Computed properties of EuMgFeH6 (F-43m)

EuMgFeH6 was built from Eu2FeH6 (Fm-3m) by replacing 50% of the Eu by Mg in an ordered pattern.

How was it computed?
We optimised the atoms and lattice with plane-wave PBEsol in VASP, keeping the symmetry. We then ran PBEsol+U+SOC (VASP; U = 6 eV on Eu f) on the result.

Computing times, on virtual CPUs of a shared Intel Xeon server
Method | k-points | One run
PBEsol (VASP) | 6×6×6 | 2.3 min on 1 CPU
PBEsol+U+SOC (VASP) | 6×6×6 | 16 min on 2 CPUs
r2SCAN (VASP) | 6×6×6 | 4.1 min on 1 CPU
PBEsol0 (VASP) | 4×4×4 | 6.4 min on 16 CPUs
HSE06 (VASP) | 4×4×4 | 7 min on 16 CPUs
One run is the wall time to compute the 9-atom cell from scratch, at fixed geometry with those k-points, plus any analysis of its bands, orbitals and charges, which differs between methods. Semilocal runs correct the energies, forces and stresses of PBEsol0 (VASP) and HSE06 (VASP) for a coarse k-mesh, and a single run's time leaves them out.

PBEsol: Without U the 4f levels lie too near the Fermi level. PBEsol+U+SOC: An open 4f shell can settle in one of several states; the spins' axis needn't be the easy one; the orbital moments and any gap depend on which of an open shell's states the run finds, which needn't be the lowest. Bulk EuMgFeH6 was computed with parallel spins. At its relaxed geometry under PBEsol, the lower of two antiparallel starts ends within 15 meV per magnetic atom, so the true order is left open.

Where are the atoms?
The crystal is cubic (F-43m). Its primitive cell in extended XYZ format, in Å:
9
Lattice="0 3.376 3.376 3.376 0 3.376 3.376 3.376 0" pbc="T T T"
H 1.594 3.376 3.376
H 5.158 3.376 3.376
H 3.376 1.594 3.376
H 3.376 5.158 3.376
H 3.376 3.376 1.594
H 3.376 3.376 5.158
Fe 0 0 0
Mg 1.688 1.688 1.688
Eu 5.064 5.064 5.064

What is known of its stability?
At 0 K, PBEsol finds no imaginary vibration at the zone centre. Its PBEsol energy of mixing from Eu2FeH6 and Mg2FeH6 in the Fm-3m structure is +15 meV/atom.

What does the calculation predict?
Band gap (eV): PBEsol gives 0.00, PBEsol+U+SOC gives 0.32
Formation energy (eV/atom): PBEsol gives −0.481
Spin moment per atom (μB): PBEsol gives 0.78, PBEsol+U+SOC gives 0.77
Volume per atom (Å³): PBEsol gives 8.55

It has no band gap in PBEsol. The hybrid HSE06 in the program VASP disagrees on the formation energy, giving −0.356 eV/atom. OFR2 in the program VASP has no result, as it failed a test of convergence.